Relaxed structures: Ti3Pd4In2

Films of Ti3Pd4In2 with (10-10) faces were cut to different thicknesses. Each has the bulk's composition, and bare surfaces. Indices refer to the conventional cell of the ordered crystal (P-3m1). The in-plane lattice was held at the bulk's, and all atoms relaxed.

Ti3Pd4In2 (P-3m1), spin-polarized, relaxed in PBEsol:
{"group": "P-3m1", "cell": {"a": 4.443, "c": 8.481}, "sites": [["In", "2d", "1/3", "2/3", 0.7729], ["Pd", "2c", 0, 0, 0.3408], ["Pd", "2d", "1/3", "2/3", 0.0921], ["Ti", "1a", 0, 0, 0], ["Ti", "2d", "1/3", "2/3", 0.4282]]}

The (10-10) surface of Ti3Pd4In2 (P-3m1), 3.8 Å film, spin-polarized, relaxed in r2SCAN:
9
Lattice="4.4951 0 0 0 8.4996 0 0 0 15.565" pbc="T T F"
In 0 6.727 6.322
Pd 0 1.004 6.685
Ti 0 3.758 6.712
Ti 2.248 0 7.783
Pd 2.248 2.812 7.792
Pd 2.248 5.688 7.773
Ti 0 4.741 8.853
Pd 0 7.495 8.88
In 0 1.773 9.243

The (10-10) surface of Ti3Pd4In2 (P-3m1), 3.8 Å film, spin-polarized, relaxed in PBEsol:
9
Lattice="4.4427 0 0 0 8.4811 0 0 0 15.565" pbc="T T F"
In 0 6.689 6.337
Pd 0 0.982 6.687
Ti 0 3.699 6.725
Ti 2.221 0 7.783
Pd 2.221 2.813 7.774
Pd 2.221 5.669 7.791
Ti 0 4.782 8.84
Pd 0 7.499 8.878
In 0 1.792 9.228

The (10-10) surface of Ti3Pd4In2 (P-3m1), 7.7 Å film, spin-polarized, relaxed in r2SCAN:
18
Lattice="4.4951 0 0 0 8.4996 0 0 0 19.4125" pbc="T T F"
In 0 6.621 6.564
Pd 0 0.858 6.763
Ti 0 3.663 6.813
Pd 2.248 2.514 7.629
Pd 2.248 5.325 7.597
Ti 2.248 8.306 7.674
Ti 0 4.899 9.145
In 0 1.986 9.248
Pd 0 7.745 9.208
Pd 2.248 0.755 10.205
In 2.248 6.514 10.165
Ti 2.248 3.6 10.267
Ti 0 0.193 11.739
Pd 0 3.175 11.815
Pd 0 5.985 11.783
Ti 2.248 4.837 12.6
Pd 2.248 7.642 12.649
In 2.248 1.878 12.849

The (10-10) surface of Ti3Pd4In2 (P-3m1), 7.7 Å film, spin-polarized, relaxed in PBEsol:
18
Lattice="4.4427 0 0 0 8.4811 0 0 0 19.4125" pbc="T T F"
In 0 6.661 6.573
Pd 0 0.925 6.828
Ti 0 3.626 6.785
Pd 2.221 5.348 7.572
Ti 2.221 8.323 7.687
Pd 2.221 2.598 7.756
Ti 0 4.884 9.012
Pd 0 7.748 9.204
In 0 2.015 9.303
In 2.221 6.466 10.11
Pd 2.221 0.733 10.209
Ti 2.221 3.597 10.401
Ti 0 0.158 11.726
Pd 0 5.883 11.656
Pd 0 3.133 11.84
Ti 2.221 4.855 12.628
Pd 2.221 7.556 12.585
In 2.221 1.82 12.839

The (10-10) surface of Ti3Pd4In2 (P-3m1), 11.5 Å film, spin-polarized, relaxed in r2SCAN:
27
Lattice="4.4951 0 0 0 8.4996 0 0 0 23.26" pbc="T T F"
In 0 6.745 6.455
Pd 0 0.959 6.649
Ti 0 3.759 6.674
Pd 2.248 5.543 7.604
Pd 2.248 2.733 7.65
Ti 2.248 8.463 7.668
Ti 0 4.843 9.027
In 0 1.919 9.114
Pd 0 7.67 9.141
Pd 2.248 0.765 10.329
Ti 2.248 3.616 10.345
In 2.248 6.533 10.265
Ti 0 0 11.63
Pd 0 5.634 11.601
Pd 0 2.866 11.659
Ti 2.248 4.883 12.915
Pd 2.248 7.734 12.931
In 2.248 1.967 12.995
Pd 0 0.83 14.119
In 0 6.58 14.146
Ti 0 3.657 14.233
Ti 2.248 0.036 15.592
Pd 2.248 5.766 15.61
Pd 2.248 2.957 15.656
Ti 0 4.741 16.586
Pd 0 7.541 16.611
In 0 1.755 16.805

The (10-10) surface of Ti3Pd4In2 (P-3m1), 11.5 Å film, spin-polarized, relaxed in PBEsol:
27
Lattice="4.4427 0 0 0 8.4811 0 0 0 23.26" pbc="T T F"
In 0 6.731 6.52
Pd 0 0.976 6.726
Ti 0 3.717 6.729
Pd 2.221 5.495 7.647
Pd 2.221 2.731 7.748
Ti 2.221 8.441 7.711
Ti 0 4.856 8.993
In 0 1.945 9.179
Pd 0 7.694 9.157
Pd 2.221 0.752 10.344
In 2.221 6.512 10.266
Ti 2.221 3.594 10.386
Ti 0 0 11.63
Pd 0 5.587 11.563
Pd 0 2.894 11.697
Ti 2.221 4.888 12.874
Pd 2.221 7.729 12.916
In 2.221 1.969 12.994
Pd 0 0.787 14.103
In 0 6.536 14.081
Ti 0 3.625 14.267
Ti 2.221 0.04 15.549
Pd 2.221 5.75 15.512
Pd 2.221 2.986 15.613
Ti 0 4.764 16.531
Pd 0 7.505 16.534
In 0 1.75 16.74

The (10-10) surface of Ti3Pd4In2 (P-3m1), 15.4 Å film, spin-polarized, relaxed in r2SCAN:
36
Lattice="4.4951 0 0 0 8.4996 0 0 0 27.1075" pbc="T T F"
In 0 6.626 6.499
Pd 0 0.841 6.689
Ti 0 3.635 6.705
Pd 2.248 2.562 7.614
Pd 2.248 5.369 7.569
Ti 2.248 8.327 7.665
Ti 0 4.78 9.063
In 0 1.856 9.151
Pd 0 7.621 9.185
In 2.248 6.423 10.196
Pd 2.248 0.647 10.296
Ti 2.248 3.518 10.258
Ti 0 0.038 11.667
Pd 0 2.983 11.676
Pd 0 5.755 11.66
Ti 2.248 4.807 12.846
Pd 2.248 7.598 12.84
In 2.248 1.868 12.853
Pd 0 0.902 14.267
Ti 0 3.693 14.261
In 0 6.631 14.254
Pd 2.248 2.745 15.448
Pd 2.248 5.517 15.431
Ti 2.248 8.462 15.441
Pd 0 7.852 16.811
In 0 2.077 16.912
Ti 0 4.982 16.85
Pd 2.248 0.878 17.922
Ti 2.248 3.72 18.045
In 2.248 6.644 17.956
Ti 0 0.172 19.442
Pd 0 3.13 19.538
Pd 0 5.938 19.494
Ti 2.248 4.864 20.402
Pd 2.248 7.659 20.419
In 2.248 1.874 20.609

The (10-10) surface of Ti3Pd4In2 (P-3m1), 15.4 Å film, spin-polarized, relaxed in PBEsol:
36
Lattice="4.4427 0 0 0 8.4811 0 0 0 27.1075" pbc="T T F"
In 0 6.615 6.572
Pd 0 0.86 6.785
Ti 0 3.607 6.766
Pd 2.221 5.341 7.639
Pd 2.221 2.576 7.739
Ti 2.221 8.299 7.722
Ti 0 4.79 9.034
In 0 1.887 9.226
Pd 0 7.634 9.225
In 2.221 6.411 10.219
Pd 2.221 0.652 10.307
Ti 2.221 3.517 10.342
Ti 0 0.068 11.685
Pd 0 3.012 11.709
Pd 0 5.725 11.67
Pd 2.221 7.614 12.819
In 2.221 1.879 12.868
Ti 2.221 4.831 12.852
In 0 6.602 14.239
Pd 0 0.867 14.289
Ti 0 3.65 14.256
Pd 2.221 2.757 15.438
Pd 2.221 5.469 15.398
Ti 2.221 8.413 15.423
Ti 0 4.964 16.765
Pd 0 7.829 16.801
In 0 2.07 16.889
Pd 2.221 0.847 17.883
In 2.221 6.594 17.881
Ti 2.221 3.691 18.074
Ti 0 0.182 19.386
Pd 0 5.905 19.368
Pd 0 3.14 19.468
Ti 2.221 4.874 20.342
Pd 2.221 7.621 20.322
In 2.221 1.866 20.536
